Crystal record: Pt6GaBi (P4/mmm)

The starting structure is that of Pt3Sn (Pm-3m), with Sn replaced by equal parts of Ga and Bi in one ordered arrangement.

VASP relaxed the cell in r2SCAN, with PBE PAW potentials (Ga_d, Pt, Bi_d), a 450 eV cutoff, Gaussian smearing of 0.1 eV. A copy was also relaxed with PBE (VASP) and the machine-learned potential PET-OMAD-S.

Computing times, on virtual CPUs of a shared server
Method | k-points | One run
r2SCAN (VASP) | 9×9×5 | not given
r2SCAN (GPAW) | 9×9×5 | 2.8 min on 8 CPUs
PBE (VASP) | 9×9×5 | not given
r2SCAN+rVV10 (VASP) | 9×9×5 | not given
PET-OMAD-S | n/a | under 1 s on 1 CPU
One run is the wall time to compute the 8-atom cell from scratch, at fixed geometry with those k-points, plus any analysis of its bands, orbitals and charges, which differs between methods.

The density of states is a broadened average over interpolated bands, and can be 20% or more from the value at the Fermi level itself.

The crystal is tetragonal (P4/mmm). Its primitive cell in JSON:
{"lattice_angstrom": [[4.0402, 0.0, 0.0], [0.0, 4.0402, 0.0], [0.0, 0.0, 8.0041]], "species": ["Ga", "Pt", "Pt", "Pt", "Pt", "Pt", "Pt", "Bi"], "fractional": [[0.0, 0.0, 0.5], [0.5, 0.0, 0.2688], [0.0, 0.5, 0.2688], [0.5, 0.5, 0.0], [0.5, 0.0, 0.7312], [0.0, 0.5, 0.7312], [0.5, 0.5, 0.5], [0.0, 0.0, 0.0]]}

At 0 K, PET-OMAD-S finds no imaginary vibration in a supercell of 32 atoms.

Property | Method and value
Formation energy (eV/atom) | r2SCAN gives −0.235, PBE gives −0.227, PET-OMAD-S gives −0.251
Volume per atom (Å³) | r2SCAN gives 16.33, PBE gives 16.72, PET-OMAD-S gives 15.97
Bulk modulus (GPa) | PET-OMAD-S gives 197
Density of states at E_F (states/eV per atom) | r2SCAN gives 0.45, PBE gives 0.51

It has no band gap in r2SCAN, and the states at the Fermi level are mainly Pt d.